Monoclinic GeBiInTe4 from first principles

GeBiInTe4 was derived from GeBiSbTe4 (P2; itself made from GeSb2Te4 by substitution) by replacing Sb by In.

How was it computed?
The geometry is from PBE (GPAW, 550 eV cutoff) under symmetry constraints. Single-point runs followed with r2SCAN (VASP). Values from the machine-learned potential PET-OMAD-S follow a separate relaxation.

Computing times, on virtual CPUs of a shared server
Method | k-points | One run
PBE (GPAW) | 5×4×5 | 4.3 min on 8 CPUs
r2SCAN (VASP) | 5×4×5 | not given
HSE06 (VASP) | 3×2×3 | not given
PET-OMAD-S | n/a | 1 s on 1 CPU
One run is the wall time to compute the 14-atom cell from scratch, at fixed geometry with those k-points, plus any analysis of its bands, orbitals and charges, which differs between methods.

The density of states is a broadened average over interpolated bands, and can be 20% or more from the value at the Fermi level itself.

Where are the atoms?
Monoclinic, P2 (No. 3), with a = 7.239 Å, b = 9.669 Å, c = 7.293 Å, β = 105.0°
Ge 1a (0, 0.961, 0), 1d (1/2, 0.467, 1/2)
In 1c (1/2, 0.674, 0), 1a (0, 0.439, 0)
Te 2e (0.256, 0.773, 0.229), 2e (0.756, 0.039, 0.229), 2e (0.296, 0.271, 0.253), 2e (0.205, 0.540, 0.727)
Bi 1d (1/2, 0.980, 1/2), 1b (0, 0.234, 1/2)

What does the calculation predict?
Formation energy (eV/atom): PBE gives −0.124, PET-OMAD-S gives −0.113
Volume per atom (Å³): PBE gives 35.21, PET-OMAD-S gives 31.39
Bulk modulus (GPa): PET-OMAD-S gives 26
Density of states within 0.4 eV of E_F (states/eV per atom): PBE gives 0.22, r2SCAN gives 0.18

It has no band gap in PBE.

What is known of its stability?
At 0 K, PET-OMAD-S finds no imaginary vibration at the zone centre.